Crystal record: BaCu2SiTe3Se (Cm)

This crystal was modelled from BaAg2SiS3Se (Cm) by replacing S by Te, then replacing Ag by Cu.

Our DFT code relaxed the cell in PBEsol, with our DFT code's soft PAW datasets, plane waves to 420 eV, Gaussian smearing of 0.1 eV. A copy was also relaxed with the hybrid HSE06 (our DFT code) and the machine-learned potential SevenNet-l3i5.

Computing times, on virtual CPUs of a shared AMD EPYC server
Method | k-points | One run
PBEsol (our DFT code) | 7×7×8 | 3.8 min on 1 CPU
r2SCAN (our DFT code) | 7×7×8 | 1.8 min on 2 CPUs
HSE06 (our DFT code) | 7×7×8 | 1.7 min on 16 CPUs
SevenNet-l3i5 | n/a | under 1 s on 1 CPU
One run is the wall time to compute the 8-atom cell from scratch, at fixed geometry with those k-points, plus any analysis of its bands, orbitals and charges, which differs between methods.

Spin-orbit coupling is left out of the properties listed below, though the crystal holds Te.

Property | PBEsol | HSE06 | SevenNet-l3i5
Band gap (eV) | 0.59 | 1.22 | n/a
Formation energy (eV/atom) | −0.485 | −0.683 | −0.522
Volume per atom (Å³) | 26.62 | 28.79 | 28.98
Bulk modulus (GPa) | n/a | n/a | 27
Harmonic-mean electron mass (m_e) | n/a | 0.387 | n/a
Harmonic-mean hole mass (m_e) | n/a | 0.55 | n/a

In PBEsol the gap is indirect; the valence edge is mainly Te p and Cu d; the conduction edge is mainly Cu s and Te s. Local-orbital rev-vdW-DF2 in the program CP2K disagrees on the harmonic-mean electron mass, giving 0.124 m_e. LDA in the program VASP disagrees on the harmonic-mean electron mass, giving 0.143 m_e.

At 0 K, PBEsol finds no imaginary vibration at the zone centre, though r2SCAN in our DFT code finds almost no stiffness against one strain.

Monoclinic, Cm (No. 8), with a = 9.510 Å, b = 9.480 Å, c = 6.266 Å, β = 131.1°
Si 2a (0.501, 0, 0.491)
Te 2a (0.164, 0, 0.271), 4b (0.185, 0.292, 0.809)
Se 2a (0.486, 0, 0.110)
Cu 4b (0.032, 0.248, 0.029)
Ba 2a (0.924, 0, 0.500)